Relaxed structures: TiPdP

Films of TiPdP with (001) faces were cut to different thicknesses. Each has the bulk's composition, and bare surfaces. Indices refer to the conventional cell of the ordered crystal (Pnma). The in-plane lattice was held at the bulk's, and all atoms relaxed.

The (001) surface of TiPdP (Pnma), 3.6 Å film, relaxed in PBEsol:
6
Lattice="6.2331 0 0 0 3.6875 0 0 0 15.4999" pbc="T T F"
Ti 2.975 2.766 6.606
P 4.55 0.922 6.779
Pd 0.915 0.922 7.433
Pd 5.318 2.766 8.067
P 1.683 2.766 8.721
Ti 3.258 0.922 8.894

The (001) surface of TiPdP (Pnma), 7.3 Å film, relaxed in PBEsol:
12
Lattice="6.2331 0 0 0 3.6875 0 0 0 19.1433" pbc="T T F"
Ti 2.941 2.766 6.68
P 4.56 0.922 6.815
Pd 0.982 0.922 7.247
Pd 5.348 2.766 8.137
P 1.531 2.766 8.725
Ti 3.336 0.922 9.052
Ti 0.219 0.922 10.091
P 4.648 2.766 10.418
Pd 2.231 2.766 11.007
Pd 4.099 0.922 11.896
P 1.444 0.922 12.328
Ti 6.058 2.766 12.463

The (001) surface of TiPdP (Pnma), 10.9 Å film, relaxed in PBEsol:
18
Lattice="6.2331 0 0 0 3.6875 0 0 0 22.7867" pbc="T T F"
Ti 2.972 2.766 6.675
P 4.597 0.922 6.799
Pd 0.961 0.922 7.236
Pd 5.353 2.766 8.176
P 1.533 2.766 8.689
Ti 3.317 0.922 9.015
Ti 0.227 0.922 10.117
P 4.678 2.766 10.428
Pd 2.168 2.766 10.983
Pd 4.065 0.922 11.804
P 1.555 0.922 12.359
Ti 6.006 2.766 12.67
Ti 2.916 2.766 13.772
P 4.7 0.922 14.097
Pd 0.88 0.922 14.611
Pd 5.272 2.766 15.551
P 1.636 2.766 15.987
Ti 3.261 0.922 16.111

The (001) surface of TiPdP (Pnma), 14.6 Å film, relaxed in PBEsol:
24
Lattice="6.2331 0 0 0 3.6875 0 0 0 26.4302" pbc="T T F"
Ti 2.962 2.766 6.675
P 4.595 0.922 6.8
Pd 0.962 0.922 7.232
Pd 5.347 2.766 8.174
P 1.529 2.766 8.689
Ti 3.318 0.922 9.018
Ti 0.217 0.922 10.107
P 4.674 2.766 10.43
Pd 2.174 2.766 10.979
Pd 4.051 0.922 11.83
P 1.548 0.922 12.335
Ti 6.021 2.766 12.637
Ti 2.905 2.766 13.793
P 4.664 0.922 14.095
Pd 0.934 0.922 14.6
Pd 5.29 2.766 15.452
P 1.558 2.766 16
Ti 3.334 0.922 16.323
Ti 0.201 0.922 17.412
P 4.646 2.766 17.741
Pd 2.231 2.766 18.256
Pd 4.079 0.922 19.198
P 1.478 0.922 19.63
Ti 6.079 2.766 19.756
